Relaxed structures: SrCaRu2Ge2

In SrCaRu2Ge2, a fraction x of the Ge atoms was replaced by Si. Every composition used one cell of 12 atoms with 4 of these sites, and the atoms and the lattice relaxed.

SrCaRu2Ge2 (P4mm), relaxed in vdW-DF3-opt2 (Quantum ESPRESSO):
{"group": "P4mm", "cell": {"a": 4.337, "c": 6.857}, "sites": [["Ca", "1b", 0.5, 0.5, 0.3694], ["Ge", "1a", 0, 0, 0.4913], ["Ge", "1b", 0.5, 0.5, 0.8494], ["Ru", "2c", 0, 0.5, 0.6675], ["Sr", "1a", 0, 0, 0.9979]]}

SrCaRu2Ge2 (P4mm), relaxed in HSEsol (our DFT code):
{"group": "P4mm", "cell": {"a": 4.32, "c": 6.892}, "sites": [["Ca", "1b", 0.5, 0.5, 0.3724], ["Ge", "1a", 0, 0, 0.5033], ["Ge", "1b", 0.5, 0.5, 0.8384], ["Ru", "2c", 0, 0.5, 0.6675], ["Sr", "1a", 0, 0, 0.9937]]}

SrCaRu2Ge2 (P4mm), relaxed in HSE06 (our DFT code):
{"group": "P4mm", "cell": {"a": 4.356, "c": 6.978}, "sites": [["Ca", "1b", 0.5, 0.5, 0.3734], ["Ge", "1a", 0, 0, 0.5047], ["Ge", "1b", 0.5, 0.5, 0.8366], ["Ru", "2c", 0, 0.5, 0.6674], ["Sr", "1a", 0, 0, 0.9934]]}

SrCaRu2Ge2 (P4mm), relaxed in rev-vdW-DF2 (CP2K):
{"group": "P4mm", "cell": {"a": 4.388, "c": 6.925}, "sites": [["Ca", "1b", 0.5, 0.5, 0.3708], ["Ge", "1a", 0, 0, 0.4917], ["Ge", "1b", 0.5, 0.5, 0.849], ["Ru", "2c", 0, 0.5, 0.6674], ["Sr", "1a", 0, 0, 0.9965]]}

Sr2Ca2Ru4SiGe3 (I4mm), relaxed in PBEsol (our DFT code):
{"group": "I4mm", "cell": {"a": 6.08, "c": 13.802}, "sites": [["Ca", "4b", 0, 0.5, 0.1838], ["Ge", "2a", 0, 0, 0.7457], ["Ge", "4b", 0, 0.5, 0.4223], ["Ru", "8c", 0.2481, 0.2481, 0.3324], ["Si", "2a", 0, 0, 0.2578], ["Sr", "2a", 0, 0, 0.4994], ["Sr", "2a", 0, 0, 0.9982]]}

Sr2Ca2Ru4SiGe3 (I4mm), relaxed in vdW-DF3-opt2 (Quantum ESPRESSO):
{"group": "I4mm", "cell": {"a": 6.113, "c": 13.702}, "sites": [["Ca", "4b", 0, 0.5, 0.1831], ["Ge", "2a", 0, 0, 0.744], ["Ge", "4b", 0, 0.5, 0.4245], ["Ru", "8c", 0.2481, 0.2481, 0.3323], ["Si", "2a", 0, 0, 0.2557], ["Sr", "2a", 0, 0, 0.4999], ["Sr", "2a", 0, 0, 0.9991]]}

SrCaRu2SiGe (P4mm), relaxed in r2SCAN (our DFT code):
{"group": "P4mm", "cell": {"a": 4.315, "c": 6.955}, "sites": [["Ca", "1a", 0, 0, 0.3673], ["Ge", "1a", 0, 0, 0.8416], ["Ru", "2c", 0, 0.5, 0.6616], ["Si", "1b", 0.5, 0.5, 0.5131], ["Sr", "1b", 0.5, 0.5, 0.9977]]}

SrCaRu2SiGe (P4mm), relaxed in PBEsol (our DFT code):
{"group": "P4mm", "cell": {"a": 4.283, "c": 6.893}, "sites": [["Ca", "1a", 0, 0, 0.3647], ["Ge", "1a", 0, 0, 0.8444], ["Ru", "2c", 0, 0.5, 0.6621], ["Si", "1b", 0.5, 0.5, 0.511], ["Sr", "1b", 0.5, 0.5, 0.9986]]}

SrCaRu2SiGe (P4mm), relaxed in vdW-DF3-opt2 (Quantum ESPRESSO):
{"group": "P4mm", "cell": {"a": 4.307, "c": 6.841}, "sites": [["Ca", "1a", 0, 0, 0.3631], ["Ge", "1a", 0, 0, 0.8486], ["Ru", "2c", 0, 0.5, 0.6619], ["Si", "1b", 0.5, 0.5, 0.5072], ["Sr", "1b", 0.5, 0.5, 0.0002]]}

SrCaRu2SiGe (P4mm), relaxed in HSEsol (our DFT code):
{"group": "P4mm", "cell": {"a": 4.279, "c": 6.92}, "sites": [["Ca", "1b", 0.5, 0.5, 0.3672], ["Ge", "1b", 0.5, 0.5, 0.8379], ["Ru", "2c", 0, 0.5, 0.6618], ["Si", "1a", 0, 0, 0.519], ["Sr", "1a", 0, 0, 0.9952]]}

SrCaRu2SiGe (P4mm), relaxed in HSE06 (our DFT code):
{"group": "P4mm", "cell": {"a": 4.309, "c": 7.015}, "sites": [["Ca", "1a", 0, 0, 0.3682], ["Ge", "1a", 0, 0, 0.836], ["Ru", "2c", 0, 0.5, 0.6616], ["Si", "1b", 0.5, 0.5, 0.5209], ["Sr", "1b", 0.5, 0.5, 0.9947]]}

SrCaRu2SiGe (P4mm), relaxed in rev-vdW-DF2 (CP2K):
{"group": "P4mm", "cell": {"a": 4.342, "c": 6.884}, "sites": [["Ca", "1b", 0.5, 0.5, 0.3639], ["Ge", "1b", 0.5, 0.5, 0.8491], ["Ru", "2c", 0, 0.5, 0.6607], ["Si", "1a", 0, 0, 0.5077], ["Sr", "1a", 0, 0, 0.0007]]}

Sr2Ca2Ru4Si3Ge (I4mm), relaxed in PBEsol (our DFT code):
{"group": "I4mm", "cell": {"a": 6.029, "c": 13.874}, "sites": [["Ca", "2a", 0, 0, 0.1841], ["Ca", "2a", 0, 0, 0.682], ["Ge", "2a", 0, 0, 0.4237], ["Ru", "8c", 0.2488, 0.2488, 0.8325], ["Si", "2a", 0, 0, 0.9115], ["Si", "4b", 0, 0.5, 0.2558], ["Sr", "4b", 0, 0.5, 0.0001]]}

Sr2Ca2Ru4Si3Ge (I4mm), relaxed in vdW-DF3-opt2 (Quantum ESPRESSO):
{"group": "I4mm", "cell": {"a": 6.065, "c": 13.76}, "sites": [["Ca", "2a", 0, 0, 0.183], ["Ca", "2a", 0, 0, 0.6811], ["Ge", "2a", 0, 0, 0.4257], ["Ru", "8c", 0.2489, 0.2489, 0.8324], ["Si", "2a", 0, 0, 0.9136], ["Si", "4b", 0, 0.5, 0.254], ["Sr", "4b", 0, 0.5, 0.001]]}

SrCaRu2Si2 (P4mm), relaxed in r2SCAN (our DFT code):
{"group": "P4mm", "cell": {"a": 4.27, "c": 7.084}, "sites": [["Ca", "1a", 0, 0, 0.3712], ["Ru", "2c", 0, 0.5, 0.667], ["Si", "1a", 0, 0, 0.823], ["Si", "1b", 0.5, 0.5, 0.515], ["Sr", "1b", 0.5, 0.5, 0.9996]]}

SrCaRu2Si2 (P4mm), relaxed in PBEsol (our DFT code):
{"group": "P4mm", "cell": {"a": 4.243, "c": 6.988}, "sites": [["Ca", "1b", 0.5, 0.5, 0.3675], ["Ru", "2c", 0, 0.5, 0.6674], ["Si", "1a", 0, 0, 0.5124], ["Si", "1b", 0.5, 0.5, 0.8267], ["Sr", "1a", 0, 0, 0.0014]]}

SrCaRu2Si2 (P4mm), relaxed in vdW-DF3-opt2 (Quantum ESPRESSO):
{"group": "P4mm", "cell": {"a": 4.27, "c": 6.916}, "sites": [["Ca", "1b", 0.5, 0.5, 0.365], ["Ru", "2c", 0, 0.5, 0.6672], ["Si", "1a", 0, 0, 0.5088], ["Si", "1b", 0.5, 0.5, 0.831], ["Sr", "1a", 0, 0, 0.0037]]}

SrCaRu2Si2 (P4mm), relaxed in HSEsol (our DFT code):
{"group": "P4mm", "cell": {"a": 4.235, "c": 7.052}, "sites": [["Ca", "1b", 0.5, 0.5, 0.3709], ["Ru", "2c", 0, 0.5, 0.6674], ["Si", "1a", 0, 0, 0.5207], ["Si", "1b", 0.5, 0.5, 0.8196], ["Sr", "1a", 0, 0, 0.9969]]}

SrCaRu2Si2 (P4mm), relaxed in HSE06 (our DFT code):
{"group": "P4mm", "cell": {"a": 4.259, "c": 7.188}, "sites": [["Ca", "1b", 0.5, 0.5, 0.3729], ["Ru", "2c", 0, 0.5, 0.6674], ["Si", "1a", 0, 0, 0.5231], ["Si", "1b", 0.5, 0.5, 0.8165], ["Sr", "1a", 0, 0, 0.9956]]}

SrCaRu2Si2 (P4mm), relaxed in rev-vdW-DF2 (CP2K):
{"group": "P4mm", "cell": {"a": 4.289, "c": 6.934}, "sites": [["Ca", "1a", 0, 0, 0.3641], ["Ru", "2c", 0, 0.5, 0.6674], ["Si", "1a", 0, 0, 0.8318], ["Si", "1b", 0.5, 0.5, 0.5082], ["Sr", "1b", 0.5, 0.5, 0.004]]}
